Relaxed structures: Nb4Co5Sb5

One point defect at a time was put into Nb4Co5Sb5: Sb-on-Co antisite (8-fold site); Co vacancy (7-fold site); Sb vacancy (4-fold site). The perfect cell has 28 atoms. Its lattice was held, and the atoms relaxed.

A neutral Sb-on-Co antisite (8-fold site) in Nb4Co5Sb5 (I-4), 28-atom cell, relaxed in r2SCAN:
28
Lattice="-4.6369 -4.6369 2.9578 -4.6369 4.6369 2.9578 -9.2739 0 -5.9157" pbc="T T T"
Sb -11.502 -0.757 -4.322
Co -10.197 -2.594 -3.081
Co -6.492 -1.066 -2.748
Co -12.032 1.034 -2.699
Nb -11.134 -0.908 -1.472
Sb -4.61 -0.026 -1.523
Nb -7.443 0.841 -1.528
Sb -11.536 -3.812 -1.367
Sb -8.388 -2.014 -1.439
Sb -13.883 0.003 -1.388
Sb -10.112 1.974 -1.406
Nb -12.965 2.827 -1.413
Nb -14.945 -2.674 -1.338
Co -5.713 1.843 -0.253
Co -12.95 -2.03 -0.144
Co -9.3 -0.048 0.014
Co -7.256 -3.647 0.13
Sb -5.543 -2.27 1.386
Sb -11.326 -0.882 1.428
Sb -7.31 0.808 1.4
Sb -3.893 2.297 1.364
Nb -6.548 3.636 1.357
Nb -8.431 -1.893 1.494
Nb -10.149 1.795 1.507
Sb -4.604 -4.502 2.845
Co -8.264 2.69 2.815
Co -6.661 -0.947 3.136
Nb -7.208 1.048 4.286

A neutral Sb-on-Co antisite (8-fold site) in Nb4Co5Sb5 (I-4), 28-atom cell, relaxed in PBEsol:
28
Lattice="-4.6089 -4.6089 2.9415 -4.6089 4.6089 2.9415 -9.2178 0 -5.8831" pbc="T T T"
Sb -11.431 -0.746 -4.313
Co -10.132 -2.578 -3.066
Co -6.457 -1.062 -2.735
Co -11.957 1.016 -2.681
Nb -11.063 -0.905 -1.465
Sb -4.583 -0.023 -1.517
Nb -7.406 0.83 -1.52
Sb -11.449 -3.795 -1.363
Sb -8.341 -2.013 -1.423
Sb -13.8 -0.005 -1.375
Sb -10.045 1.968 -1.398
Nb -12.887 2.813 -1.41
Nb -14.859 -2.665 -1.33
Co -5.68 1.835 -0.243
Co -12.87 -2.026 -0.147
Co -9.246 -0.05 0.014
Co -7.212 -3.629 0.135
Sb -5.511 -2.225 1.374
Sb -11.27 -0.875 1.419
Sb -7.264 0.798 1.389
Sb -3.877 2.262 1.374
Nb -6.505 3.613 1.356
Nb -8.383 -1.876 1.495
Nb -10.088 1.777 1.501
Sb -4.559 -4.455 2.814
Co -8.217 2.68 2.793
Co -6.633 -0.943 3.13
Nb -7.154 1.057 4.253

A neutral Co vacancy (7-fold site) in Nb4Co5Sb5 (I-4), 28-atom cell, relaxed in r2SCAN:
27
Lattice="-4.6369 -4.6369 2.9578 -4.6369 4.6369 2.9578 -9.2739 0 -5.9157" pbc="T T T"
Sb -11.286 -0.807 -4.454
Co -10.261 -2.647 -3.083
Co -13.897 -4.622 -2.963
Co -6.617 -1.015 -2.847
Nb -11.183 -0.852 -1.555
Sb -11.892 -3.802 -1.519
Sb -4.636 0.001 -1.491
Nb -7.421 0.891 -1.508
Sb -10.16 1.961 -1.481
Nb -12.989 2.719 -1.484
Nb -14.86 -2.813 -1.428
Sb -8.438 -2.01 -1.444
Sb -13.905 -0.009 -1.438
Co -12.898 -1.979 -0.134
Co -5.626 1.978 -0.127
Co -9.274 0.002 0.005
Co -7.297 -3.632 0.131
Sb -11.297 -0.842 1.439
Sb -7.254 0.854 1.448
Sb -5.48 -2.616 1.518
Nb -8.376 -1.837 1.516
Nb -10.168 1.851 1.506
Sb -3.765 2.613 1.541
Nb -6.469 3.75 1.455
Co -8.271 2.675 2.837
Co -6.598 -0.997 3.1
Nb -7.414 0.915 4.412

A neutral Co vacancy (7-fold site) in Nb4Co5Sb5 (I-4), 28-atom cell, relaxed in PBEsol:
27
Lattice="-4.6089 -4.6089 2.9415 -4.6089 4.6089 2.9415 -9.2178 0 -5.8831" pbc="T T T"
Sb -11.237 -0.793 -4.424
Co -10.198 -2.631 -3.07
Co -13.815 -4.598 -2.943
Co -6.572 -1.008 -2.83
Sb -11.809 -3.781 -1.511
Nb -11.109 -0.842 -1.543
Sb -4.606 0.001 -1.483
Nb -7.38 0.885 -1.499
Sb -10.1 1.958 -1.477
Nb -12.912 2.709 -1.478
Nb -14.764 -2.799 -1.422
Sb -8.39 -2.005 -1.436
Sb -13.817 -0.004 -1.445
Co -12.822 -1.964 -0.135
Co -5.59 1.964 -0.124
Co -9.221 0.003 0.001
Co -7.255 -3.611 0.131
Sb -11.237 -0.834 1.433
Sb -7.205 0.846 1.44
Sb -5.445 -2.595 1.51
Nb -8.327 -1.823 1.508
Nb -10.106 1.838 1.495
Sb -3.741 2.571 1.538
Nb -6.424 3.727 1.452
Co -8.222 2.661 2.824
Co -6.558 -0.99 3.084
Nb -7.374 0.905 4.39

A neutral Sb vacancy (4-fold site) in Nb4Co5Sb5 (I-4), 28-atom cell, spin-polarized, relaxed in r2SCAN:
27
Lattice="-4.6369 -4.6369 2.9578 -4.6369 4.6369 2.9578 -9.2739 0 -5.9157" pbc="T T T"
Sb -11.287 -0.869 -4.487
Co -10.289 -2.663 -3.05
Co -11.945 0.976 -2.852
Co -6.628 -0.993 -2.821
Sb -11.929 -3.815 -1.523
Nb -11.148 -0.915 -1.527
Sb -4.641 0.016 -1.483
Nb -7.445 0.924 -1.531
Nb -14.823 -2.812 -1.429
Sb -8.433 -2.005 -1.426
Sb -10.16 2.011 -1.431
Nb -13.038 2.738 -1.438
Co -12.94 -1.971 -0.126
Co -5.627 1.998 -0.146
Co -9.27 0.012 0
Co -7.289 -3.621 0.144
Sb -11.293 -0.821 1.431
Sb -7.234 0.86 1.433
Nb -6.481 3.754 1.44
Sb -5.438 -2.631 1.522
Nb -8.344 -1.826 1.528
Nb -10.165 1.861 1.514
Sb -3.783 2.633 1.519
Co -8.268 2.66 2.815
Co -4.633 4.62 2.954
Co -6.57 -1.002 3.088
Nb -7.381 0.883 4.404

A neutral Sb vacancy (4-fold site) in Nb4Co5Sb5 (I-4), 28-atom cell, spin-polarized, relaxed in PBEsol (doubtful):
27
Lattice="-4.6089 -4.6089 2.9415 -4.6089 4.6089 2.9415 -9.2178 0 -5.8831" pbc="T T T"
Sb -11.228 -0.865 -4.466
Co -10.222 -2.667 -3.053
Co -6.584 -0.985 -2.804
Co -11.868 0.969 -2.828
Sb -11.844 -3.8 -1.518
Nb -11.068 -0.92 -1.529
Sb -4.614 0.02 -1.474
Nb -7.402 0.92 -1.523
Nb -14.732 -2.801 -1.414
Sb -8.385 -2.005 -1.42
Sb -10.089 2.01 -1.42
Nb -12.951 2.734 -1.435
Co -12.856 -1.961 -0.135
Co -5.593 1.989 -0.145
Co -9.211 0.01 -0.001
Co -7.246 -3.598 0.144
Sb -11.235 -0.81 1.417
Sb -7.181 0.855 1.426
Nb -6.441 3.734 1.432
Sb -5.412 -2.602 1.52
Nb -8.292 -1.804 1.524
Nb -10.104 1.847 1.504
Sb -3.768 2.597 1.517
Co -8.226 2.648 2.8
Co -4.607 4.589 2.938
Co -6.529 -0.985 3.087
Nb -7.365 0.881 4.385
